Relaxed structures: CaCuP

In CaCuP, every Cu atom was replaced by Li, Ag or Au. Each began in the structure of CaCuP, and the atoms and the lattice relaxed within its symmetry.

CaCuP (P63/mmc), relaxed in rev-vdW-DF2 (VASP):
{"group": "P6_3/mmc", "cell": {"a": 4.027, "c": 7.799}, "sites": [["Ca", "2a", 0, 0, 0], ["Cu", "2c", "1/3", "2/3", 0.25], ["P", "2d", "1/3", "2/3", 0.75]]}

CaCuP (P63/mmc), relaxed in rMS-RPBEl (VASP):
{"group": "P6_3/mmc", "cell": {"a": 4.046, "c": 8.027}, "sites": [["Ca", "2a", 0, 0, 0], ["Cu", "2c", "1/3", "2/3", 0.25], ["P", "2d", "1/3", "2/3", 0.75]]}

CaLiP (P63/mmc), unstable to distortion according to a learned potential, relaxed in rev-vdW-DF2 (VASP):
{"group": "P6_3/mmc", "cell": {"a": 4.236, "c": 7.318}, "sites": [["Ca", "2a", 0, 0, 0], ["Li", "2c", "1/3", "2/3", 0.25], ["P", "2d", "1/3", "2/3", 0.75]]}

CaLiP (P63/mmc), unstable to distortion according to a learned potential, relaxed in rMS-RPBEl (VASP):
{"group": "P6_3/mmc", "cell": {"a": 4.289, "c": 7.531}, "sites": [["Ca", "2a", 0, 0, 0], ["Li", "2c", "1/3", "2/3", 0.25], ["P", "2d", "1/3", "2/3", 0.75]]}

CaAgP (P63/mmc), relaxed in rev-vdW-DF2 (VASP):
{"group": "P6_3/mmc", "cell": {"a": 4.326, "c": 7.625}, "sites": [["Ag", "2c", "1/3", "2/3", 0.25], ["Ca", "2a", 0, 0, 0], ["P", "2d", "1/3", "2/3", 0.75]]}

CaAgP (P63/mmc), relaxed in rMS-RPBEl (VASP):
{"group": "P6_3/mmc", "cell": {"a": 4.341, "c": 7.909}, "sites": [["Ag", "2c", "1/3", "2/3", 0.25], ["Ca", "2a", 0, 0, 0], ["P", "2d", "1/3", "2/3", 0.75]]}

CaAuP (P63/mmc), relaxed in rev-vdW-DF2 (VASP):
{"group": "P6_3/mmc", "cell": {"a": 4.28, "c": 7.812}, "sites": [["Au", "2c", "1/3", "2/3", 0.25], ["Ca", "2a", 0, 0, 0], ["P", "2d", "1/3", "2/3", 0.75]]}

CaAuP (P63/mmc), relaxed in rMS-RPBEl (VASP):
{"group": "P6_3/mmc", "cell": {"a": 4.276, "c": 8.107}, "sites": [["Au", "2c", "1/3", "2/3", 0.25], ["Ca", "2a", 0, 0, 0], ["P", "2d", "1/3", "2/3", 0.75]]}

CaAuP (P63/mmc), relaxed in HSE06 (our DFT code):
{"group": "P6_3/mmc", "cell": {"a": 4.268, "c": 7.94}, "sites": [["Au", "2c", "1/3", "2/3", 0.25], ["Ca", "2a", 0, 0, 0], ["P", "2d", "1/3", "2/3", 0.75]]}
